Relaxed structures: Hf3Ta2NbC6

One point defect at a time was put into Hf3Ta2NbC6: Nb-on-Hf antisite (site 1 of 2); Ta vacancy; O interstitial. The perfect cell has 24 atoms. Its lattice was held, and the atoms relaxed.

Hf3Ta2NbC6 (P-1), relaxed in r2SCAN:
{"group": "P-1", "cell": {"a": 3.212, "b": 5.581, "c": 8.497, "alpha": 109.04, "beta": 100.89, "gamma": 90.0}, "sites": [["C", "2i", 0.0835, 0.743, 0.167], ["C", "2i", 0.2512, 0.2605, 0.5027], ["C", "2i", 0.415, 0.7414, 0.83], ["Hf", "1a", 0, 0, 0], ["Hf", "2i", 0.3336, 0.9999, 0.667], ["Nb", "1e", 0.5, 0.5, 0], ["Ta", "2i", 0.1656, 0.5, 0.3316]]}

Hf3Ta2NbC6 (P-1), relaxed in PBEsol:
{"group": "P-1", "cell": {"a": 3.191, "b": 5.546, "c": 8.443, "alpha": 109.04, "beta": 100.89, "gamma": 90.0}, "sites": [["C", "2i", 0.0832, 0.7426, 0.1664], ["C", "2i", 0.2513, 0.2602, 0.5025], ["C", "2i", 0.4152, 0.7414, 0.8303], ["Hf", "1a", 0, 0, 0], ["Hf", "2i", 0.3334, 0, 0.6669], ["Nb", "1e", 0.5, 0.5, 0], ["Ta", "2i", 0.1661, 0.4999, 0.3318]]}

A neutral Nb-on-Hf antisite (site 1 of 2) in Hf3Ta2NbC6 (P-1), 24-atom cell, relaxed in r2SCAN:
24
Lattice="0 6.4236 0 1.854 3.2118 -5.264 -8.3437 -1.6059 -0.0002" pbc="T T T"
Hf -0.917 4.816 -5.262
Hf -0.919 8.032 -5.263
C -2.779 1.607 -3.892
C -5.558 3.2 -3.914
C 0 3.211 -3.922
C -2.779 4.816 -3.889
C -5.557 6.434 -3.915
C -0.013 6.424 -3.911
Ta -4.654 1.605 -2.641
Nb 0.927 1.606 -2.632
Ta -1.823 3.212 -2.626
Ta -4.666 4.817 -2.638
Nb 0.927 4.818 -2.632
Ta -1.835 6.424 -2.624
C -6.477 1.606 -1.353
C -3.71 3.214 -1.375
C -3.71 6.422 -1.373
C -0.932 1.595 -1.349
C -6.49 4.818 -1.342
C -0.932 4.829 -1.35
Hf -5.57 -0.003 -0.001
Nb 0 0 0
Hf -5.573 3.213 -0.002
Hf 0 3.212 0

A neutral Nb-on-Hf antisite (site 1 of 2) in Hf3Ta2NbC6 (P-1), 24-atom cell, relaxed in PBEsol:
24
Lattice="0 6.3826 0 1.8428 3.1913 -5.2314 -8.291 -1.5957 0.0005" pbc="T T T"
Hf -0.911 4.785 -5.229
Hf -0.913 7.981 -5.231
C -2.761 1.597 -3.868
C -5.527 3.178 -3.891
C 0.006 3.191 -3.897
C -2.762 4.785 -3.866
C -5.527 6.395 -3.892
C -0.009 6.383 -3.884
Ta -4.622 1.595 -2.623
Nb 0.921 1.596 -2.616
Ta -1.813 3.192 -2.609
Ta -4.635 4.787 -2.622
Nb 0.921 4.787 -2.616
Ta -1.826 6.384 -2.608
C -3.686 3.193 -1.365
C -3.687 6.381 -1.363
C -6.439 1.596 -1.346
C -0.922 1.583 -1.339
C -6.455 4.788 -1.334
C -0.921 4.8 -1.34
Hf -5.535 -0.003 0
Nb 0 0 0
Hf -5.537 3.193 -0.001
Hf 0 3.191 0

A neutral Ta vacancy in Hf3Ta2NbC6 (P-1), 24-atom cell, relaxed in r2SCAN:
23
Lattice="0 6.4236 0 1.854 3.2118 -5.264 -8.3437 -1.6059 -0.0002" pbc="T T T"
Hf -3.707 3.211 -5.263
Hf -3.707 6.424 -5.263
Hf -0.889 8.034 -5.251
Hf -6.453 1.611 -5.235
C -2.692 1.608 -3.914
C 0.024 3.22 -3.9
C -5.609 3.277 -3.932
C -2.795 4.818 -3.908
C -5.61 6.355 -3.927
C -0.016 6.412 -3.903
Nb -7.333 0.037 -2.64
Nb -7.352 3.175 -2.635
Ta -1.928 3.177 -2.627
Ta -4.634 4.817 -2.625
Ta -1.907 6.459 -2.633
C -0.966 1.598 -1.369
C -0.929 4.829 -1.368
C -6.57 1.604 -1.339
C -3.66 3.281 -1.343
C -6.46 4.818 -1.342
C -3.662 6.358 -1.338
Hf -2.822 1.601 -0.034
Hf -0.043 3.208 -0.014

A neutral Ta vacancy in Hf3Ta2NbC6 (P-1), 24-atom cell, relaxed in PBEsol:
23
Lattice="0 6.3826 0 1.8428 3.1913 -5.2314 -8.291 -1.5957 0.0005" pbc="T T T"
Hf -6.415 1.6 -5.202
Hf -3.683 3.191 -5.231
Hf -3.683 6.383 -5.23
Hf -0.884 7.983 -5.218
C -2.689 1.597 -3.888
C -5.566 3.247 -3.899
C 0.016 3.198 -3.877
C -2.772 4.787 -3.883
C -5.566 6.323 -3.895
C -0.01 6.374 -3.879
Nb -7.302 0.029 -2.618
Nb -7.312 3.162 -2.614
Ta -1.902 3.164 -2.615
Ta -4.607 4.786 -2.611
Ta -1.891 6.41 -2.619
C -0.947 1.59 -1.358
C -0.923 4.795 -1.358
C -6.516 1.595 -1.335
C -3.645 3.251 -1.339
C -6.427 4.786 -1.336
C -3.646 6.327 -1.335
Hf -2.8 1.591 -0.032
Hf -0.04 3.187 -0.014

A neutral O interstitial in Hf3Ta2NbC6 (P-1), 24-atom cell, relaxed in r2SCAN:
25
Lattice="0 6.4236 0 1.854 3.2118 -5.264 -8.3437 -1.6059 -0.0002" pbc="T T T"
Hf 1.8 3.233 -5.222
Hf -3.813 3.295 -5.21
Hf -0.952 4.894 -5.179
Hf -3.781 6.457 -5.229
Hf -0.863 8.033 -5.097
C -5.623 3.245 -3.904
C -0.065 3.249 -3.856
C -5.606 6.449 -3.881
C -0.043 6.454 -3.853
C -2.83 1.636 -3.802
C -2.865 4.863 -3.841
Ta -4.808 4.782 -2.768
Nb -7.43 0.013 -2.554
Ta -4.696 1.692 -2.603
Ta -1.944 3.25 -2.577
Nb 0.82 4.821 -2.578
Ta -1.824 6.511 -2.58
C -3.664 0.252 -1.36
C -6.529 1.649 -1.312
C -0.988 1.638 -1.312
C -3.755 3.147 -1.345
C -6.601 4.827 -1.335
C -1.011 4.859 -1.31
O -4.237 5.476 -0.988
Hf -0.079 3.236 -0.004

A neutral O interstitial in Hf3Ta2NbC6 (P-1), 24-atom cell, relaxed in PBEsol:
25
Lattice="0 6.3826 0 1.8428 3.1913 -5.2314 -8.291 -1.5957 0.0005" pbc="T T T"
Hf 1.788 3.216 -5.194
Hf -3.805 3.284 -5.163
Hf -0.945 4.86 -5.153
Hf -3.755 6.418 -5.198
Hf 1.768 6.41 -5.23
Hf -0.847 7.975 -5.069
C -5.599 3.226 -3.873
C -5.575 6.415 -3.861
C -2.814 1.622 -3.777
C -0.059 3.227 -3.83
C -2.837 4.835 -3.826
C -0.033 6.407 -3.827
Ta -4.762 4.764 -2.739
Ta -4.675 1.678 -2.594
Ta -1.925 3.226 -2.564
Nb 0.825 4.795 -2.563
Ta -1.818 6.456 -2.574
Nb -7.386 0.017 -2.539
C -3.647 0.226 -1.363
C -6.492 1.643 -1.306
C -0.979 1.628 -1.306
C -3.729 3.138 -1.334
C -6.559 4.801 -1.328
C -0.997 4.826 -1.305
O -4.23 5.436 -0.949
